Relaxed structures: Cd6S2Se3Te

Films of Cd6S2Se3Te with (10-10) faces were cut to different thicknesses. Each has the bulk's composition, and bare surfaces. Indices refer to the conventional cell of the ordered crystal (P31m). On the hexagonal axes of the simpler crystal in which S and Te aren't told apart, (10-10) is of the type {11-20}. The in-plane lattice was held at the bulk's, and all atoms relaxed.

Cd6S2Se3Te (P31m), relaxed in HSE06:
{"group": "P31m", "cell": {"a": 7.505, "c": 7.063}, "sites": [["Cd", "1a", 0, 0, 0.4752], ["Cd", "2b", "1/3", "2/3", 0.5145], ["Cd", "3c", 0, 0.3588, 0.9983], ["S", "2b", "1/3", "2/3", 0.8771], ["Se", "3c", 0, 0.3416, 0.3755], ["Te", "1a", 0, 0, 0.8755]]}

The (10-10) surface of Cd6S2Se3Te (P31m), 6.4 Å film, relaxed in HSE06:
12
Lattice="7.063 0 0 0 7.5047 0 0 0 17.6169" pbc="T T F"
Se 4.434 2.647 6.442
S 0.938 7.353 6.582
Cd 6.857 1.99 6.927
Cd 3.283 0.422 7.033
Te 1.001 3.693 8.808
Cd 3.878 3.74 8.808
Cd 0.165 6.398 8.808
Se 4.51 6.373 8.808
Cd 3.283 0.422 10.584
Cd 6.857 1.99 10.69
S 0.938 7.353 11.035
Se 4.434 2.647 11.175

The (10-10) surface of Cd6S2Se3Te (P31m), 6.4 Å film, relaxed in PBEsol:
12
Lattice="6.9938 0 0 0 7.4228 0 0 0 17.6169" pbc="T T F"
Se 4.391 2.635 6.449
S 0.929 7.251 6.582
Cd 6.782 1.946 6.982
Cd 3.24 0.442 7.085
Te 1.001 3.665 8.808
Cd 3.852 3.68 8.808
Se 4.474 6.294 8.808
Cd 0.168 6.351 8.808
Cd 3.24 0.442 10.532
Cd 6.782 1.946 10.635
S 0.929 7.251 11.035
Se 4.391 2.635 11.168

The (10-10) surface of Cd6S2Se3Te (P31m), 6.4 Å film, relaxed in r2SCAN:
12
Lattice="7.0565 0 0 0 7.4931 0 0 0 17.6169" pbc="T T F"
Se 4.431 2.655 6.437
S 0.937 7.326 6.573
Cd 6.841 1.967 6.947
Cd 3.271 0.442 7.053
Te 1.007 3.684 8.808
Cd 3.889 3.735 8.808
Cd 0.171 6.391 8.808
Se 4.512 6.369 8.808
Cd 3.271 0.442 10.563
Cd 6.841 1.967 10.669
S 0.937 7.326 11.044
Se 4.431 2.655 11.18

The (10-10) surface of Cd6S2Se3Te (P31m), 12.9 Å film, relaxed in HSE06:
24
Lattice="7.063 0 0 0 7.5047 0 0 0 24.0455" pbc="T T F"
Se 4.378 2.612 6.349
S 0.888 7.401 6.56
Cd 6.786 2.015 6.962
Cd 3.225 0.435 7.092
Cd 3.782 3.76 8.646
Cd 0.084 6.414 8.73
Te 0.941 3.727 8.802
Se 4.461 6.342 8.785
Se 4.467 2.48 10.924
S 0.93 7.476 10.925
Cd 3.5 7.495 11.003
Cd 0.071 2.377 11.137
Cd 0.071 6.129 12.908
Cd 3.5 3.742 13.043
S 0.93 3.724 13.121
Se 4.467 6.233 13.121
Te 0.941 7.479 15.243
Se 4.461 2.589 15.261
Cd 0.084 2.661 15.315
Cd 3.782 0.008 15.4
Cd 3.225 4.187 16.954
Cd 6.786 5.768 17.084
S 0.888 3.649 17.485
Se 4.378 6.364 17.697

The (10-10) surface of Cd6S2Se3Te (P31m), 12.9 Å film, relaxed in PBEsol:
24
Lattice="6.9938 0 0 0 7.4228 0 0 0 24.0455" pbc="T T F"
Se 4.335 2.595 6.39
S 0.878 7.305 6.591
Cd 6.707 1.972 7.058
Cd 3.179 0.454 7.178
Cd 3.751 3.708 8.682
Te 0.938 3.694 8.848
Se 4.422 6.267 8.821
Cd 0.085 6.357 8.76
Se 4.428 2.453 10.937
S 0.924 7.395 10.931
Cd 3.464 7.412 11.011
Cd 0.073 2.348 11.153
Cd 0.073 6.06 12.892
Cd 3.464 3.701 13.034
S 0.924 3.683 13.114
Se 4.428 6.164 13.109
Se 4.422 2.556 15.225
Te 0.938 7.405 15.197
Cd 0.085 2.646 15.285
Cd 3.751 7.419 15.363
Cd 3.179 4.165 16.868
Cd 6.707 5.683 16.988
S 0.878 3.594 17.454
Se 4.335 6.307 17.655

The (10-10) surface of Cd6S2Se3Te (P31m), 12.9 Å film, relaxed in r2SCAN:
24
Lattice="7.0565 0 0 0 7.4931 0 0 0 24.0455" pbc="T T F"
Se 4.373 2.617 6.35
S 0.885 7.379 6.552
Cd 6.767 1.994 6.994
Cd 3.208 0.455 7.12
Cd 3.788 3.754 8.653
Cd 0.086 6.406 8.73
Te 0.945 3.72 8.813
Se 4.46 6.336 8.788
Se 4.467 2.475 10.927
S 0.933 7.463 10.921
Cd 3.498 7.482 11.004
Cd 0.073 2.369 11.145
Cd 0.073 6.116 12.9
Cd 3.498 3.735 13.041
S 0.933 3.717 13.125
Se 4.467 6.222 13.118
Te 0.945 7.467 15.233
Se 4.46 2.589 15.257
Cd 0.086 2.66 15.315
Cd 3.788 0.007 15.392
Cd 3.208 4.202 16.925
Cd 6.767 5.741 17.051
S 0.885 3.633 17.493
Se 4.373 6.364 17.695

The (10-10) surface of Cd6S2Se3Te (P31m), 19.3 Å film, relaxed in HSE06:
36
Lattice="7.063 0 0 0 7.5047 0 0 0 30.4741" pbc="T T F"
Se 4.355 2.626 6.317
S 0.861 7.409 6.53
Cd 6.761 2.024 6.928
Cd 3.2 0.444 7.04
Cd 3.762 3.761 8.624
Se 4.441 6.345 8.724
Cd 0.064 6.424 8.706
Te 0.92 3.736 8.768
Se 4.443 2.486 10.904
S 0.909 7.484 10.902
Cd 3.477 7.502 10.931
Cd 0.046 2.384 11.097
Cd 0.062 6.141 12.902
Cd 3.478 3.733 13.049
Se 4.459 6.209 13.023
S 0.914 3.736 13.08
Se 4.45 2.558 15.237
Cd 0.053 2.673 15.237
Te 0.923 7.487 15.237
Cd 3.749 7.498 15.237
S 0.914 3.736 17.394
Cd 3.478 3.733 17.425
Se 4.459 6.209 17.451
Cd 0.062 6.141 17.572
Cd 0.046 2.384 19.377
Cd 3.477 7.502 19.543
Se 4.443 2.486 19.57
S 0.909 7.484 19.572
Te 0.92 3.736 21.706
Se 4.441 6.345 21.75
Cd 0.064 6.424 21.769
Cd 3.762 3.761 21.85
Cd 3.2 0.444 23.434
Cd 6.761 2.024 23.546
S 0.861 7.409 23.945
Se 4.355 2.626 24.157

The (10-10) surface of Cd6S2Se3Te (P31m), 19.3 Å film, relaxed in PBEsol:
36
Lattice="6.9938 0 0 0 7.4228 0 0 0 30.4741" pbc="T T F"
Se 4.311 2.61 6.394
S 0.851 7.31 6.599
Cd 6.682 1.979 7.058
Cd 3.154 0.465 7.162
Cd 3.731 3.708 8.696
Te 0.916 3.702 8.846
Se 4.402 6.271 8.793
Cd 0.066 6.368 8.776
S 0.902 7.402 10.948
Se 4.403 2.458 10.952
Cd 3.442 7.419 10.973
Cd 0.048 2.357 11.145
Cd 0.062 6.072 12.925
Se 4.418 6.141 13.045
S 0.906 3.695 13.105
Cd 3.44 3.693 13.073
Se 4.408 2.533 15.237
Cd 0.053 2.643 15.237
Te 0.915 7.404 15.237
Cd 3.714 7.418 15.237
S 0.906 3.695 17.369
Cd 3.44 3.693 17.401
Se 4.418 6.141 17.429
Cd 0.062 6.072 17.549
Cd 0.048 2.357 19.329
Se 4.403 2.458 19.522
S 0.902 7.402 19.526
Cd 3.442 7.419 19.501
Te 0.916 3.702 21.628
Se 4.402 6.271 21.681
Cd 0.066 6.368 21.698
Cd 3.731 3.708 21.778
Cd 3.154 0.465 23.312
Cd 6.682 1.979 23.416
S 0.851 7.31 23.875
Se 4.311 2.61 24.08

The (10-10) surface of Cd6S2Se3Te (P31m), 19.3 Å film, relaxed in r2SCAN:
36
Lattice="7.0565 0 0 0 7.4931 0 0 0 30.4741" pbc="T T F"
Se 4.349 2.633 6.324
S 0.857 7.386 6.53
Cd 6.741 2.003 6.965
Cd 3.183 0.467 7.074
Cd 3.767 3.757 8.637
Se 4.439 6.341 8.732
Cd 0.065 6.417 8.714
Te 0.923 3.729 8.782
Se 4.441 2.481 10.913
S 0.91 7.471 10.907
Cd 3.475 7.49 10.937
Cd 0.046 2.377 11.108
Cd 0.063 6.129 12.902
Se 4.458 6.198 13.024
S 0.916 3.729 13.085
Cd 3.474 3.726 13.053
Se 4.448 2.556 15.237
Cd 0.053 2.668 15.237
Te 0.925 7.473 15.237
Cd 3.751 7.486 15.237
S 0.916 3.729 17.389
Cd 3.474 3.726 17.421
Se 4.458 6.198 17.45
Cd 0.063 6.129 17.572
Cd 0.046 2.377 19.366
Cd 3.475 7.49 19.537
Se 4.441 2.481 19.561
S 0.91 7.471 19.567
Te 0.923 3.729 21.692
Se 4.439 6.341 21.743
Cd 3.767 3.757 21.837
Cd 0.065 6.417 21.76
Cd 3.183 0.467 23.4
Cd 6.741 2.003 23.509
S 0.857 7.386 23.944
Se 4.349 2.633 24.15
